Rh5Zn (P4/mmm)

The starting structure is a calculated one from the Alexandria database (agm003198657).

Method
We optimised the atoms and lattice with plane-wave r2SCAN in our DFT code, keeping the symmetry. We then ran the hybrid HSE06 (our DFT code) on the result. For comparison we relaxed it with PBEsol (our DFT code) and the machine-learned potential SevenNet-0.

Computing times, on virtual CPUs of a shared AMD EPYC server
Method | k-points | One run
r2SCAN (our DFT code) | 14×14×3 | 47 s on 1 CPU
r2SCAN (GPAW) | 14×14×3 | not given
PBEsol (our DFT code) | 14×14×3 | 34 s on 1 CPU
r2SCAN+D3(BJ)-ATM (our DFT code) | 14×14×3 | 29 s on 1 CPU
HSE06 (our DFT code) | 13×13×3 | 35 s on 6 CPUs
HSE12s (our DFT code) | 13×13×3 | 56 s on 6 CPUs
SevenNet-0 | n/a | under 1 s on 1 CPU
One run is the wall time to compute the 6-atom cell from scratch, at fixed geometry with those k-points, plus any analysis of its bands, orbitals and charges, which differs between methods.

HSE06 tends to make a metal's bands too wide and its moments too large, so a GGA is often nearer to measurement. The density of states is a broadened average over interpolated bands, and can be 20% or more from the value at the Fermi level itself.

Structure
{"space_group": "P4/mmm (No. 123)", "abc_angstrom": [2.708, 2.708, 11.159], "angles": [90, 90, 90], "sites": [["Zn", "1d", 0.5, 0.5, 0.5], ["Rh", "1a", 0, 0, 0], ["Rh", "2g", 0, 0, 0.3358], ["Rh", "2h", 0.5, 0.5, 0.1695]]}

Properties
Formation energy (eV/atom): r2SCAN gives −0.097, PBEsol gives −0.083, SevenNet-0 gives −0.065
Volume per atom (Å³): r2SCAN gives 13.64, PBEsol gives 13.44, SevenNet-0 gives 14.30
Bulk modulus (GPa): PBEsol gives 254, SevenNet-0 gives 194
Density of states at E_F (states/eV per atom): r2SCAN gives 1.21, HSE06 gives 0.82, PBEsol gives 1.22
Shear modulus (GPa): PBEsol gives 131, SevenNet-0 gives 47
Debye temperature from elasticity (K): PBEsol gives 463, SevenNet-0 gives 285
Highest phonon at Γ (cm⁻¹): PBEsol gives 241, SevenNet-0 gives 198

It has no band gap in r2SCAN, and the states at the Fermi level are mainly Rh d. It has none in HSE06 or HSE12s either.

Stability
At 0 K, PBEsol finds no imaginary vibration at the zone centre.